Relaxed structures: AuZn

Biaxial strain was applied to AuZn in the (001) plane. Positive strain is tensile. The atoms and the rest of the lattice relaxed, so that the only stress is the imposed one.

AuZn (Pm-3m), -1.2% biaxial strain in the (001) plane, relaxed in PBEsol (VASP):
{"group": "P4/mmm", "cell": {"a": 3.092, "c": 3.193}, "sites": [["Au", "1a", 0, 0, 0], ["Zn", "1d", 0.5, 0.5, 0.5]]}

AuZn (Pm-3m), -2.4% biaxial strain in the (001) plane, relaxed in PBEsol (VASP):
{"group": "P4/mmm", "cell": {"a": 3.054, "c": 3.273}, "sites": [["Au", "1a", 0, 0, 0], ["Zn", "1d", 0.5, 0.5, 0.5]]}

AuZn (Pm-3m), -3.6% biaxial strain in the (001) plane, relaxed in PBEsol (VASP):
{"group": "P4/mmm", "cell": {"a": 3.017, "c": 3.367}, "sites": [["Au", "1a", 0, 0, 0], ["Zn", "1d", 0.5, 0.5, 0.5]]}

AuZn (Pm-3m), -3.6% biaxial strain in the (001) plane, relaxed in LDA (GPAW):
{"group": "P4/mmm", "cell": {"a": 2.988, "c": 3.331}, "sites": [["Au", "1a", 0, 0, 0], ["Zn", "1d", 0.5, 0.5, 0.5]]}

AuZn (Pm-3m), -3.6% biaxial strain in the (001) plane, relaxed in r2SCAN (GPAW):
{"group": "P4/mmm", "cell": {"a": 3.044, "c": 3.396}, "sites": [["Au", "1a", 0, 0, 0], ["Zn", "1d", 0.5, 0.5, 0.5]]}

AuZn (Pm-3m), -3.6% biaxial strain in the (001) plane, other dimensions held, relaxed in PBEsol (VASP):
{"group": "P4/mmm", "cell": {"a": 3.017, "c": 3.129}, "sites": [["Au", "1a", 0, 0, 0], ["Zn", "1d", 0.5, 0.5, 0.5]]}
